Ta2VN3 (P-6)

Ta2VN3 was modelled from Ta2NbN3 (P-6; itself made from TaN by substitution) by replacing Nb by V.

How was it computed?
Quantum ESPRESSO relaxed the cell in PBEsol, with PseudoDojo 0.4.1 norm-conserving PBEsol pseudopotentials, cutoffs of 80 Ry for the orbitals and 320 Ry for the density, and Gaussian smearing of 0.1 eV. A copy was also relaxed with the machine-learned potential SevenNet-0.

Computing times, on virtual CPUs of a shared server
Method | k-points | One run
PBEsol (Quantum ESPRESSO) | 9×9×13 | 79 s on 6 CPUs
r2SCAN (VASP) | 9×9×13 | not given
SevenNet-0 | n/a | under 1 s on 1 CPU
One run is the wall time to compute the 6-atom cell from scratch, at fixed geometry with those k-points, plus any analysis of its bands, orbitals and charges, which differs between methods.

The density of states is a broadened average over interpolated bands, and can be 20% or more from the value at the Fermi level itself. The orbitals' densities at the program's own Fermi level add up to more than the PBEsol density of states. Two such values in three are over 10% too low, and some by half.

Where are the atoms?
Hexagonal, P-6 (No. 174), with a = 5.075 Å, c = 2.817 Å
N 3j (0.2658, 0.3251, 0)
V 1b (0, 0, 1/2)
Ta 1e (2/3, 1/3, 0), 1d (1/3, 2/3, 1/2)

What does the calculation predict?
Property | PBEsol | SevenNet-0
Formation energy (eV/atom) | −1.291 | −0.896
Volume per atom (Å³) | 10.47 | 11.01
Bulk modulus (GPa) | n/a | 270
Density of states within 0.4 eV of E_F (states/eV per atom) | 0.21 | n/a

It has no band gap in PBEsol, and the states at the Fermi level are mainly V d and Ta d.

What is known of its stability?
At 0 K, SevenNet-0 finds a vibration that is very soft or unstable.